Relaxed structures: SrSnS3

In SrSnS3, every S atom was replaced by O, Se or Te. Each began in the structure of SrSnS3, and the atoms and the lattice relaxed within its symmetry.

SrSnS3 (P63/mmc), unstable to distortion according to a learned potential, relaxed in PBEsol (VASP):
{"group": "P6_3/mmc", "cell": {"a": 6.701, "c": 6.238}, "sites": [["S", "6h", 0.1725, 0.3451, 0.25], ["Sn", "2a", 0, 0, 0], ["Sr", "2d", "1/3", "2/3", 0.75]]}

SrSnO3 (P63/mmc), unstable to distortion according to a learned potential, relaxed in PBEsol (VASP):
{"group": "P6_3/mmc", "cell": {"a": 5.644, "c": 5.424}, "sites": [["O", "6h", 0.1623, 0.3245, 0.25], ["Sn", "2a", 0, 0, 0], ["Sr", "2d", "1/3", "2/3", 0.75]]}

SrSnSe3 (P63/mmc), held on the lattice of SrSnS3, relaxed in PBEsol (VASP):
{"group": "P6_3/mmc", "cell": {"a": 6.701, "c": 6.238}, "sites": [["Se", "6h", 0.1849, 0.3699, 0.25], ["Sn", "2a", 0, 0, 0], ["Sr", "2d", "1/3", "2/3", 0.75]]}
